Relaxed structures: RbLiCu2Te2

One point defect at a time was put into RbLiCu2Te2: Cu-on-Li antisite; Cu vacancy; Te-on-Cu antisite. The perfect cell has 24 atoms. Its lattice was held, and the atoms relaxed.

RbLiCu2Te2 (P-3m1), relaxed in PBE (VASP):
{"group": "P-3m1", "cell": {"a": 4.441, "c": 8.767}, "sites": [["Cu", "2d", "1/3", "2/3", 0.3793], ["Li", "1b", 0, 0, 0.5], ["Rb", "1a", 0, 0, 0], ["Te", "2d", "1/3", "2/3", 0.7025]]}

A neutral Cu-on-Li antisite in RbLiCu2Te2 (P-3m1), 24-atom cell, relaxed in PBE (VASP):
24
Lattice="0 0 8.7672 8.883 0 0 -4.4415 7.6929 0" pbc="T T T"
Rb 4.439 0.053 0.01
Te 2.134 1.375 2.565
Te 6.744 1.375 2.565
Te 4.438 5.017 2.568
Te -0.003 5.412 2.651
Cu 4.439 2.436 3.337
Cu -0.002 2.942 3.34
Cu -2.452 6.585 3.513
Cu 2.446 6.584 3.513
Cu -0.003 0.534 4.089
Li 2.423 3.814 4.477
Li 6.455 3.813 4.477
Li -0.003 7.52 4.576
Cu 4.439 5.848 5.096
Cu -0.003 4.803 5.312
Cu 2.191 1.009 5.391
Cu 6.685 1.008 5.39
Te 4.439 2.357 6.077
Te -0.004 2.338 6.184
Te -2.134 6.193 6.241
Te 2.129 6.192 6.241
Rb 2.172 3.765 8.765
Rb 6.706 3.767 8.766
Rb 4.438 7.537 8.756

A neutral Cu vacancy in RbLiCu2Te2 (P-3m1), 24-atom cell, relaxed in PBE (VASP):
{"group": "P3m1", "cell": {"a": 8.883, "c": 8.767}, "sites": [["Cu", "1a", 0, 0, 0.3957], ["Cu", "3d", 0.0017, 0.5009, 0.3755], ["Cu", "3d", 0.1651, 0.3301, 0.6135], ["Li", "1b", "1/3", "2/3", 0.5171], ["Li", "3d", 0.3706, 0.1853, 0.5149], ["Rb", "1b", "1/3", "2/3", 0.994], ["Rb", "3d", 0.3368, 0.1684, 0.9963], ["Te", "1a", 0, 0, 0.7039], ["Te", "1c", "2/3", "1/3", 0.2935], ["Te", "3d", 0.0025, 0.5012, 0.6949], ["Te", "3d", 0.1656, 0.3311, 0.2963]]}

A neutral Te-on-Cu antisite in RbLiCu2Te2 (P-3m1), 24-atom cell, spin-polarized, relaxed in PBE (VASP):
{"group": "P3m1", "cell": {"a": 8.883, "c": 8.767}, "sites": [["Cu", "1a", 0, 0, 0.4071], ["Cu", "3d", 0.0026, 0.5013, 0.3662], ["Cu", "3d", 0.1543, 0.3086, 0.5854], ["Li", "1b", "1/3", "2/3", 0.4528], ["Li", "3d", 0.3875, 0.1938, 0.5213], ["Rb", "1b", "1/3", "2/3", 0.0217], ["Rb", "3d", 0.3301, 0.1651, 0.0053], ["Te", "1a", 0, 0, 0.7117], ["Te", "1c", "2/3", "1/3", 0.2997], ["Te", "1c", "2/3", "1/3", 0.7454], ["Te", "3d", 0.0619, 0.5309, 0.6905], ["Te", "3d", 0.1634, 0.3268, 0.2851]]}
